Relaxed structures: PrCu9Cd2

Films of PrCu9Cd2 with (100) faces were cut to different thicknesses. Each has the bulk's composition, and bare surfaces. The in-plane lattice was held at the bulk's, and all atoms relaxed.

PrCu9Cd2 (P4/mbm), spin-polarized, relaxed in PBEsol:
{"group": "P4/mbm", "cell": {"a": 8.302, "c": 4.953}, "sites": [["Cd", "4g", 0.1201, 0.3799, 0], ["Cu", "2c", 0, 0.5, 0.5], ["Cu", "8j", 0.0637, 0.2071, 0.5], ["Cu", "8k", 0.1785, 0.6785, 0.2472], ["Pr", "2a", 0, 0, 0]]}

The (100) surface of PrCu9Cd2 (P4/mbm), 4.2 Å film, spin-polarized, relaxed in PBEsol:
12
Lattice="8.302 0 0 0 4.9525 0 0 0 16.4377" pbc="T T F"
Cu 4.61 2.476 6.832
Cu 6.682 1.202 6.946
Cu 6.682 3.751 6.946
Cd 0.909 0 7.021
Cu 2.32 2.476 7.496
Pr 4.151 0 8.219
Cu 0 2.476 8.219
Cu 5.982 2.476 8.941
Cd 7.393 0 9.416
Cu 1.62 1.202 9.492
Cu 1.62 3.751 9.492
Cu 3.692 2.476 9.605

The (100) surface of PrCu9Cd2 (P4/mbm), 8.3 Å film, spin-polarized, relaxed in PBEsol:
24
Lattice="8.302 0 0 0 4.9525 0 0 0 20.589" pbc="T T F"
Cu 4.632 2.476 6.73
Cu 6.714 1.208 6.851
Cu 6.714 3.745 6.851
Cd 0.997 0 7.097
Cu 2.443 2.476 7.683
Cu 0.058 2.476 8.107
Pr 4.165 0 8.256
Cu 5.947 2.476 8.823
Cd 7.339 0 9.251
Cu 1.497 1.223 9.659
Cu 1.497 3.73 9.659
Cu 3.657 2.476 9.974
Cu 7.808 2.476 10.615
Cu 5.648 1.223 10.93
Cu 5.648 3.73 10.93
Cd 3.188 0 11.338
Cu 1.796 2.476 11.766
Pr 0.014 0 12.333
Cu 4.209 2.476 12.481
Cu 6.594 2.476 12.906
Cd 5.148 0 13.492
Cu 2.563 1.208 13.738
Cu 2.563 3.745 13.738
Cu 0.481 2.476 13.859
